Trigonal Mg2BeZnS4 from first principles

This crystal was modelled from Mg2BeCdS4 (R3m; itself made from CdS by substitution) by replacing Cd by Zn.

PBEsol: plane-wave DFT, gave the structure
HSE06: hybrid DFT, at the PBEsol geometry

Computing times, on virtual CPUs of a shared AMD EPYC server
Method | k-points | One run
PBEsol | 7×7×7 | 2.3 min on 1 CPU
r2SCAN | 7×7×7 | 3.6 min on 1 CPU
r2SCAN0 | 4×4×4 | 2.6 min on 4 CPUs
HSE06 | 4×4×4 | 68 s on 4 CPUs
One run is the wall time to compute the 16-atom cell from scratch, at fixed geometry with those k-points, plus any analysis of its bands, orbitals and charges, which differs between methods.

The formation energy's elemental references include the S8 molecule. For the thermal conductivity, force constants were fitted to randomly displaced supercells, with k-meshes of their own, for the phonons' Boltzmann equation with three-phonon, four-phonon and isotope scattering. The crystal is perfect, ordered and at its 0 K volume, and conduction and scattering by electrons are left out. With r2SCAN or PBEsol, half of about 90 measured crystals came within a fifth and nine in ten within a factor of 2, not counting the softest and most anharmonic, for which no value is given. A random alloy can conduct several times less than an ordered one, and tens of times less if its masses differ widely. A learned potential lacks long-range dipole forces, and is typically 10 to 25% from DFT.

The crystal is trigonal (R3m). Its primitive cell in POSCAR format:
Mg2BeZnS4
1.0
-3.7845 0 0
1.8922 -3.2774 0
1.8922 1.0925 25.1623
Be Mg S Zn
2 4 8 2
Direct
0.5102 0.7551 0.2654
0.2479 0.124 0.3719
0.0057 0.0029 0.0086
0.7625 0.3813 0.1438
0.7433 0.8717 0.615
0.2489 0.6244 0.8733
0.0701 0.035 0.1051
0.8274 0.4137 0.2411
0.5654 0.7827 0.3481
0.3029 0.1514 0.4543
0.0513 0.5257 0.577
0.8079 0.904 0.7119
0.5569 0.2784 0.8353
0.3133 0.6566 0.9699
0.9903 0.4952 0.4855
0.4959 0.248 0.7439

Property | Method and value
Band gap (eV) | PBEsol gives 2.75, HSE06 gives 4.07
Formation energy (eV/atom) | PBEsol gives −1.124
Volume per atom (Å³) | PBEsol gives 19.51
Mean lattice thermal conductivity at 300 K (W/(m K)) | PBEsol gives 9.16

In PBEsol the gap is direct; the valence edge is mainly S p; the conduction edge is mainly S s, Zn s and Mg s.

At 0 K, PBEsol finds no imaginary vibration at the zone centre.